Crystal record: BeAg2GeO4 (I-4)

The starting structure is a calculated one from the Alexandria database (agm004762954).

r2SCAN: meta-GGA DFT (our DFT code), gave the structure
HSE06: hybrid DFT (our DFT code), relaxed for itself
PBEsol: plane-wave DFT (our DFT code), relaxed for itself
SevenNet-0: machine-learned potential, relaxed for itself

Computing times, on virtual CPUs of a shared AMD EPYC server
Method | k-points | One run
r2SCAN (our DFT code) | 11×11×11 | 2.8 min on 1 CPU
PBEsol (our DFT code) | 11×11×11 | 2.6 min on 1 CPU
r2SCAN (our DFT code, second run) | 11×11×11 | 87 s on 1 CPU
TASK (VASP) | 11×11×11 | not given
HSE06 (our DFT code) | 10×10×10 | 60 s on 12 CPUs
r2SCAN0 (VASP) | 4×4×4 | not given
SevenNet-0 | n/a | under 1 s on 1 CPU
One run is the wall time to compute the 8-atom cell from scratch, at fixed geometry with those k-points, plus any analysis of its bands, orbitals and charges, which differs between methods. Semilocal runs correct the energies, forces and stresses of r2SCAN0 (VASP) for a coarse k-mesh, and a single run's time leaves them out.

data_BeAg2GeO4
_symmetry_space_group_name_H-M 'I-4'
_symmetry_Int_Tables_number 82
_cell_length_a 4.955
_cell_length_b 4.955
_cell_length_c 7.67
_cell_angle_alpha 90
_cell_angle_beta 90
_cell_angle_gamma 90
loop_
_atom_site_label
_atom_site_fract_x
_atom_site_fract_y
_atom_site_fract_z
Be1 0 0 0.5
O1 0.134 0.2408 0.3806
Ge1 0 0.5 0.25
Ag1 0 0 0
Ag2 0.5 0 0.25

Be has 4 O at 1.64 Å; Ag has 4 O at 2.39 to 2.40 Å; Ge has 4 O at 1.76 Å.

Property | r2SCAN | HSE06 | PBEsol | SevenNet-0
Band gap (eV) | 1.04 | 2.20 | 0.42 | n/a
Formation energy (eV/atom) | −1.476 | −1.373 | −1.329 | −1.357
Volume per atom (Å³) | 11.77 | 11.86 | 11.65 | 12.21
Bulk modulus (GPa) | 130 | n/a | 130 | 111
Harmonic-mean electron mass (m_e) | 0.324 | 0.345 | n/a | n/a
Harmonic-mean hole mass (m_e) | 2.80 | 2.54 | n/a | n/a
Shear modulus (GPa) | 32 | n/a | 21 | 27
Debye temperature from elasticity (K) | 331 | n/a | 269 | 308

In r2SCAN the gap is indirect; the valence edge is mainly Ag d and O p; the conduction edge is mainly Ag s and O s. r2SCAN0 typically makes a semiconductor's gap 0.7 eV too wide. The hybrid r2SCAN0 in the program VASP disagrees on the band gap, giving 3.26 eV.

At 0 K, PBEsol finds no imaginary vibration at the zone centre.